Crystal record: Sr4Al2Ge2AsP (Pm)

This crystal was derived from Sr2AlGeP (P21/m) by replacing 50% of the P by As in an ordered pattern.

We optimised the atoms and lattice with plane-wave r2SCAN in VASP, keeping the symmetry. We then ran the hybrid HSE06 (VASP) on the result. For comparison we relaxed it with PBEsol (VASP).

Computing times, on virtual CPUs of a shared Intel Xeon server
Method | k-points | One run
r2SCAN (VASP) | 3×6×3 | not given
PBEsol (VASP) | 3×6×3 | not given
r2SCAN+D3(BJ) (GPAW) | 3×6×3 | 3.7 min on 4 CPUs
PBE0-1/3 (VASP) | 2×3×2 | not given
HSE06 (VASP) | 2×3×2 | not given
One run is the wall time to compute the 10-atom cell from scratch, at fixed geometry with those k-points, plus any analysis of its bands, orbitals and charges, which differs between methods.

The formation energy's elemental references include orthorhombic P.

The crystal is monoclinic (Pm). Its primitive cell in POSCAR format:
Sr4Al2Ge2AsP
1.0
7.6111 0 -0.0171
0 4.2704 0
-2.7886 0 9.0202
Al As P Ge Sr
2 1 1 2 4
Direct
0.4991 0.75 0.731
0.4932 0.25 0.2673
0.8239 0.75 0.8246
0.1805 0.25 0.1778
0.6798 0.75 0.3007
0.3129 0.25 0.6944
0.1796 0.75 0.3995
0.8231 0.25 0.5954
0.233 0.75 0.9662
0.7748 0.25 0.0431

Band gap (eV): r2SCAN gives 0.38, HSE06 gives 0.66, PBEsol gives 0.10
Formation energy (eV/atom): r2SCAN gives −0.855, PBEsol gives −0.705
Volume per atom (Å³): r2SCAN gives 29.30, PBEsol gives 28.22
Bulk modulus (GPa): r2SCAN gives 38, PBEsol gives 34
Harmonic-mean electron mass (m_e): r2SCAN gives 0.430
Harmonic-mean hole mass (m_e): r2SCAN gives 0.22

In r2SCAN the gap is indirect; the valence edge is mainly Ge p and As p; the conduction edge is mainly Sr d and Al p. PBE0-1/3 typically makes a semiconductor's gap 1.1 eV too wide. The hybrid PBE0-1/3 in the program VASP disagrees on the band gap, giving 1.80 eV. N12 in the program VASP has no result, as its relaxation didn't settle in 14 steps.

At 0 K, PBEsol finds no imaginary vibration at the zone centre.